Computed properties of Mn2Al (I4/mmm)

The starting structure is a calculated one from the Open Quantum Materials Database.

Structure relaxed by r2SCAN in our DFT code. Relaxed separately: the hybrid HSE06 (our DFT code), PBEsol (our DFT code) and the machine-learned potential MACE-MPA-0.

Computing times, on virtual CPUs of a shared AMD EPYC server
Method | k-points | One run
r2SCAN (our DFT code) | 14×14×14 | 22 s on 1 CPU
r2SCAN (GPAW) | 14×14×14 | not given
PBEsol (our DFT code) | 14×14×14 | 20 s on 1 CPU
r2SCAN (our DFT code, second run) | 14×14×14 | 12 s on 1 CPU
HSE06 (our DFT code) | 11×11×11 | 19 s on 4 CPUs
MACE-MPA-0 | n/a | under 1 s on 1 CPU
PBEsol+DMFT (w2dynamics) | 16×16×16 | not given
One run is the wall time to compute the 3-atom cell from scratch, at fixed geometry with those k-points, plus any analysis of its bands, orbitals and charges, which differs between methods. DMFT's k-points and times are for primitive cells, which can have fewer atoms, and one run covers its bands and all the iterations of its loop.

The properties listed below are for a state with no moment on Mn. The formation energy's elemental references include antiferromagnetic fcc Mn. The Fermi velocity is from interpolated bands, which at times puts it 10 to 20% too low. HSE06 tends to make a metal's bands too wide and its moments too large, so a GGA is often nearer to measurement. The density of states is a broadened average over interpolated bands, and can be 20% or more from the value at the Fermi level itself. The k-mesh alone can make changes of about 3% in the density of states, so its trend here is hardly resolved. A review of the runs doubts the formation energy from r2SCAN (our DFT code) and r2SCAN (our DFT code, second run), as the reference from which the result counts may be unsound.

The crystal is tetragonal (I4/mmm). Its primitive cell in fractional coordinates:
a, b, c = 2.774, 2.774, 4.818 Å; α, β, γ = 106.73°, 73.27°, 90°
Al 0 0 0
Mn 0.3225 0.6775 0.355
Mn 0.6775 0.3225 0.645

Property | r2SCAN | HSE06 | PBEsol | MACE-MPA-0
Formation energy (eV/atom) | 0.000 | n/a | −0.293 | −0.265
Volume per atom (Å³) | 11.29 | 11.17 | 11.21 | 11.67
Bulk modulus (GPa) | n/a | 212 | 225 | 150
Density of states at E_F (states/eV per atom) | 0.92 | 0.79 | 0.87 | n/a
Shear modulus (GPa) | n/a | 142 | 143 | 85
Debye temperature from elasticity (K) | n/a | 676 | 678 | 528
Highest phonon at Γ (cm⁻¹) | n/a | n/a | 393 | 260
Mean Fermi velocity (10⁵ m/s) | 2.3 | 3.2 | 2.2 | n/a

It has no band gap in r2SCAN, and the states at the Fermi level are mainly Mn d. It has none in HSE06 either. Dynamical mean-field theory (PBEsol+DMFT in w2dynamics; U = 6 eV and J = 0.76 eV on Mn d) describes the paramagnet at 600 K. Such results depend on U and J. The paramagnet is a Fermi liquid. It has a mass enhancement of 1.5 and no large unscreened d moment.

At 0 K, PBEsol finds no imaginary vibration at the zone centre.